MnMoCo6Ga4 (I4/mmm)

This crystal was modelled from FeCo3Ga2 (P4/mmm) by replacing 50% of the Fe by Mn in an ordered pattern, then replacing Fe by Mo.

We optimised the atoms and lattice with plane-wave PBEsol in VASP, keeping the symmetry. We then ran r2SCAN (VASP) on the result. For comparison we relaxed it with the machine-learned potential SevenNet-0.

Computing times, on virtual CPUs of a shared Intel Xeon server
Method | k-points | One run
PBEsol (VASP) | 8×8×8 | not given
r2SCAN (VASP) | 8×8×8 | not given
SevenNet-0 | n/a | under 1 s on 1 CPU
PBEsol+DMFT (w2dynamics) | 8×8×8 | 13 min on 16 CPUs
One run is the wall time to compute the 12-atom cell from scratch, at fixed geometry with those k-points, plus any analysis of its bands, orbitals and charges, which differs between methods. DMFT's k-points and times are for primitive cells, which can have fewer atoms, and one run covers its bands and all the iterations of its loop.

The formation energy's elemental references include antiferromagnetic fcc Mn. The density of states is a broadened average over interpolated bands, and can be 20% or more from the value at the Fermi level itself. The spins were started parallel, and another order may lie lower.

The crystal is tetragonal (I4/mmm). Its primitive cell in POSCAR format:
MnMoCo6Ga4
1.0
-2.8753 2.8753 0
-2.8753 -2.8753 0
2.8753 0 8.5297
Mn Mo Co Ga
1 1 6 4
Direct
0 0 0
0.5 0.5 0
0.25 0.75 0.5
0.75 0.25 0.5
0.0829 0.5829 0.1659
0.5829 0.0829 0.1659
0.4171 0.9171 0.8341
0.9171 0.4171 0.8341
0.1664 0.1664 0.3327
0.6682 0.6682 0.3364
0.3318 0.3318 0.6636
0.8336 0.8336 0.6673

Formation energy (eV/atom): PBEsol gives −0.206, SevenNet-0 gives −0.238
Spin moment per atom (μB): PBEsol gives 0.63, r2SCAN gives 0.73
Volume per atom (Å³): PBEsol gives 11.75, SevenNet-0 gives 12.18
Bulk modulus (GPa): SevenNet-0 gives 176
Density of states within 0.4 eV of E_F (states/eV per atom): PBEsol gives 0.72, r2SCAN gives 0.52

It has no band gap in PBEsol, and the states at the Fermi level are mainly Co d. Dynamical mean-field theory (PBEsol+DMFT in w2dynamics; U = 7.3 eV and J = 0.88 eV on Co d; U = 6 eV and J = 0.76 eV on Mn d; U = 3.2 eV and J = 0.53 eV on Mo d) describes the paramagnet at 600 K. Such results depend on U and J. The paramagnet is a metal whose carriers scatter off the localised d electrons of Mn, so no mass enhancement is given. It has unscreened d moments of up to 3.3 μB.

At 0 K, SevenNet-0 finds no imaginary vibration in a supercell of 48 atoms.